Relaxed structures: AlNbC2

In AlNbC2, every Nb atom was replaced by Mo, Hf or W. Each began in the structure of AlNbC2, and the atoms and the lattice relaxed within its symmetry.

AlNbC2 (P3m1), relaxed in PBEsol (our DFT code):
{"group": "P3m1", "cell": {"a": 3.551, "c": 4.487}, "sites": [["Al", "1b", "1/3", "2/3", 0.9476], ["C", "1b", "1/3", "2/3", 0.422], ["C", "1c", "2/3", "1/3", 0.9316], ["Nb", "1c", "2/3", "1/3", 0.4687]]}

AlMoC2 (P-6m2), relaxed in PBE (GPAW):
{"group": "P-6m2", "cell": {"a": 3.499, "c": 4.381}, "sites": [["Al", "1b", 0, 0, 0.5], ["C", "1a", 0, 0, 0], ["C", "1d", "1/3", "2/3", 0.5], ["Mo", "1c", "1/3", "2/3", 0]]}

AlMoC2 (P-6m2), relaxed in r2SCAN (our DFT code):
{"group": "P-6m2", "cell": {"a": 3.488, "c": 4.361}, "sites": [["Al", "1b", 0, 0, 0.5], ["C", "1a", 0, 0, 0], ["C", "1d", "1/3", "2/3", 0.5], ["Mo", "1c", "1/3", "2/3", 0]]}

AlHfC2 (P-6m2), relaxed in PBE (GPAW):
{"group": "P-6m2", "cell": {"a": 3.738, "c": 4.476}, "sites": [["Al", "1b", 0, 0, 0.5], ["C", "1a", 0, 0, 0], ["C", "1d", "1/3", "2/3", 0.5], ["Hf", "1c", "1/3", "2/3", 0]]}

AlHfC2 (P-6m2), relaxed in r2SCAN (our DFT code):
{"group": "P-6m2", "cell": {"a": 3.717, "c": 4.444}, "sites": [["Al", "1b", 0, 0, 0.5], ["C", "1a", 0, 0, 0], ["C", "1d", "1/3", "2/3", 0.5], ["Hf", "1c", "1/3", "2/3", 0]]}

AlWC2 (P-6m2), relaxed in PBE (GPAW):
{"group": "P-6m2", "cell": {"a": 3.522, "c": 4.35}, "sites": [["Al", "1b", 0, 0, 0.5], ["C", "1a", 0, 0, 0], ["C", "1d", "1/3", "2/3", 0.5], ["W", "1c", "1/3", "2/3", 0]]}

AlWC2 (P-6m2), relaxed in r2SCAN (our DFT code):
{"group": "P-6m2", "cell": {"a": 3.507, "c": 4.326}, "sites": [["Al", "1b", 0, 0, 0.5], ["C", "1a", 0, 0, 0], ["C", "1d", "1/3", "2/3", 0.5], ["W", "1c", "1/3", "2/3", 0]]}

AlMoC2 (P-6m2), held on the lattice of AlNbC2, relaxed in PBEsol (our DFT code):
{"group": "P-6m2", "cell": {"a": 3.551, "c": 4.487}, "sites": [["Al", "1b", 0, 0, 0.5], ["C", "1a", 0, 0, 0], ["C", "1d", "1/3", "2/3", 0.5], ["Mo", "1c", "1/3", "2/3", 0]]}

AlMoC2 (P-6m2), held on the lattice of AlNbC2, relaxed in PBE (GPAW):
{"group": "P-6m2", "cell": {"a": 3.559, "c": 4.561}, "sites": [["Al", "1b", 0, 0, 0.5], ["C", "1a", 0, 0, 0], ["C", "1d", "1/3", "2/3", 0.5], ["Mo", "1c", "1/3", "2/3", 0]]}

AlMoC2 (P-6m2), held on the lattice of AlNbC2, relaxed in r2SCAN (our DFT code):
{"group": "P-6m2", "cell": {"a": 3.543, "c": 4.594}, "sites": [["Al", "1b", 0, 0, 0.5], ["C", "1a", 0, 0, 0], ["C", "1d", "1/3", "2/3", 0.5], ["Mo", "1c", "1/3", "2/3", 0]]}
